Relaxed structures: PtS

Shear strain was applied to PtS between [100] and [001]. The strain is the decrease of the right angle between them, in hundredths of a radian. Only the atoms relaxed in the strained cells.

PtS (P42/m), +0.75% shear strain between [100] and [001], relaxed in HSE06 (VASP):
{"group": "P-1", "cell": {"a": 6.426, "b": 6.426, "c": 6.593, "alpha": 90.43, "beta": 90.0, "gamma": 90.0}, "sites": [["Pt", "1d", 0.5, 0, 0], ["Pt", "1g", 0, 0.5, 0.5], ["Pt", "2i", 0.0006, 0.0006, 0.25], ["Pt", "2i", 0.2551, 0.53, 0.9995], ["Pt", "2i", 0.47, 0.2551, 0.4996], ["S", "2i", 0.1929, 0.3065, 0.7256], ["S", "2i", 0.1946, 0.3079, 0.2724], ["S", "2i", 0.3063, 0.8056, 0.7736], ["S", "2i", 0.3081, 0.8069, 0.2268]]}

PtS (P42/m), +0.75% shear strain between [100] and [001], relaxed in PBEsol (VASP):
{"group": "P-1", "cell": {"a": 6.397, "b": 6.397, "c": 6.572, "alpha": 90.43, "beta": 90.0, "gamma": 90.0}, "sites": [["Pt", "1d", 0.5, 0, 0], ["Pt", "1g", 0, 0.5, 0.5], ["Pt", "2i", 0.0006, 0.0005, 0.25], ["Pt", "2i", 0.2563, 0.5269, 0.9996], ["Pt", "2i", 0.4731, 0.2563, 0.4996], ["S", "2i", 0.1941, 0.3055, 0.7255], ["S", "2i", 0.1958, 0.3069, 0.2724], ["S", "2i", 0.3052, 0.8044, 0.7736], ["S", "2i", 0.3071, 0.8057, 0.2267]]}

PtS (P42/m), +0.75% shear strain between [100] and [001], relaxed in r2SCAN (VASP):
{"group": "P-1", "cell": {"a": 6.451, "b": 6.451, "c": 6.617, "alpha": 90.43, "beta": 90.0, "gamma": 90.0}, "sites": [["Pt", "1d", 0.5, 0, 0], ["Pt", "1g", 0, 0.5, 0.5], ["Pt", "2i", 0.0006, 0.0005, 0.25], ["Pt", "2i", 0.2557, 0.5289, 0.9996], ["Pt", "2i", 0.4711, 0.2557, 0.4997], ["S", "2i", 0.1929, 0.3065, 0.7258], ["S", "2i", 0.1946, 0.3079, 0.2722], ["S", "2i", 0.3063, 0.8057, 0.7733], ["S", "2i", 0.3081, 0.8069, 0.227]]}

PtS (P42/m), +1.5% shear strain between [100] and [001], relaxed in HSE06 (VASP):
{"group": "P-1", "cell": {"a": 6.426, "b": 6.426, "c": 6.593, "alpha": 90.86, "beta": 90.0, "gamma": 90.0}, "sites": [["Pt", "1d", 0.5, 0, 0], ["Pt", "1g", 0, 0.5, 0.5], ["Pt", "2i", 0.0013, 0.0011, 0.25], ["Pt", "2i", 0.2551, 0.53, 0.9991], ["Pt", "2i", 0.47, 0.2551, 0.4993], ["S", "2i", 0.192, 0.3058, 0.7246], ["S", "2i", 0.1955, 0.3086, 0.2714], ["S", "2i", 0.3054, 0.805, 0.7737], ["S", "2i", 0.309, 0.8076, 0.2269]]}

PtS (P42/m), +1.5% shear strain between [100] and [001], relaxed in PBEsol (VASP):
{"group": "P-1", "cell": {"a": 6.397, "b": 6.397, "c": 6.572, "alpha": 90.86, "beta": 90.0, "gamma": 90.0}, "sites": [["Pt", "1d", 0.5, 0, 0], ["Pt", "1g", 0, 0.5, 0.5], ["Pt", "2i", 0.0013, 0.0011, 0.25], ["Pt", "2i", 0.2563, 0.5269, 0.9991], ["Pt", "2i", 0.4731, 0.2563, 0.4993], ["S", "2i", 0.1932, 0.3047, 0.7244], ["S", "2i", 0.1967, 0.3076, 0.2714], ["S", "2i", 0.3043, 0.8037, 0.7738], ["S", "2i", 0.308, 0.8064, 0.2269]]}

PtS (P42/m), +1.5% shear strain between [100] and [001], relaxed in r2SCAN (VASP):
{"group": "P-1", "cell": {"a": 6.451, "b": 6.451, "c": 6.618, "alpha": 90.86, "beta": 90.0, "gamma": 90.0}, "sites": [["Pt", "1d", 0.5, 0, 0], ["Pt", "1g", 0, 0.5, 0.5], ["Pt", "2i", 0.0012, 0.001, 0.25], ["Pt", "2i", 0.2557, 0.5289, 0.9991], ["Pt", "2i", 0.4711, 0.2557, 0.4993], ["S", "2i", 0.192, 0.3058, 0.7248], ["S", "2i", 0.1954, 0.3086, 0.2712], ["S", "2i", 0.3054, 0.805, 0.7734], ["S", "2i", 0.309, 0.8075, 0.2271]]}

PtS (P42/m), +2.25% shear strain between [100] and [001], relaxed in HSE06 (VASP):
{"group": "P-1", "cell": {"a": 6.426, "b": 6.426, "c": 6.594, "alpha": 91.29, "beta": 90.0, "gamma": 90.0}, "sites": [["Pt", "1d", 0.5, 0, 0], ["Pt", "1g", 0, 0.5, 0.5], ["Pt", "2i", 0.0019, 0.0017, 0.25], ["Pt", "2i", 0.255, 0.53, 0.9987], ["Pt", "2i", 0.47, 0.2551, 0.4989], ["S", "2i", 0.1911, 0.305, 0.7235], ["S", "2i", 0.1963, 0.3093, 0.2704], ["S", "2i", 0.3045, 0.8043, 0.7739], ["S", "2i", 0.3099, 0.8082, 0.2271]]}

PtS (P42/m), +2.25% shear strain between [100] and [001], relaxed in PBEsol (VASP):
{"group": "P-1", "cell": {"a": 6.397, "b": 6.397, "c": 6.573, "alpha": 91.29, "beta": 90.0, "gamma": 90.0}, "sites": [["Pt", "1d", 0.5, 0, 0], ["Pt", "1g", 0, 0.5, 0.5], ["Pt", "2i", 0.0019, 0.0017, 0.25], ["Pt", "2i", 0.2562, 0.5269, 0.9987], ["Pt", "2i", 0.4731, 0.2563, 0.4989], ["S", "2i", 0.1923, 0.304, 0.7234], ["S", "2i", 0.1976, 0.3083, 0.2704], ["S", "2i", 0.3034, 0.803, 0.7739], ["S", "2i", 0.309, 0.8071, 0.2271]]}

PtS (P42/m), +2.25% shear strain between [100] and [001], relaxed in r2SCAN (VASP):
{"group": "P-1", "cell": {"a": 6.451, "b": 6.451, "c": 6.618, "alpha": 91.29, "beta": 90.0, "gamma": 90.0}, "sites": [["Pt", "1d", 0.5, 0, 0], ["Pt", "1g", 0, 0.5, 0.5], ["Pt", "2i", 0.0018, 0.0016, 0.25], ["Pt", "2i", 0.2557, 0.5289, 0.9987], ["Pt", "2i", 0.4711, 0.2557, 0.499], ["S", "2i", 0.1911, 0.305, 0.7238], ["S", "2i", 0.1963, 0.3092, 0.2702], ["S", "2i", 0.3045, 0.8044, 0.7736], ["S", "2i", 0.3099, 0.8082, 0.2273]]}
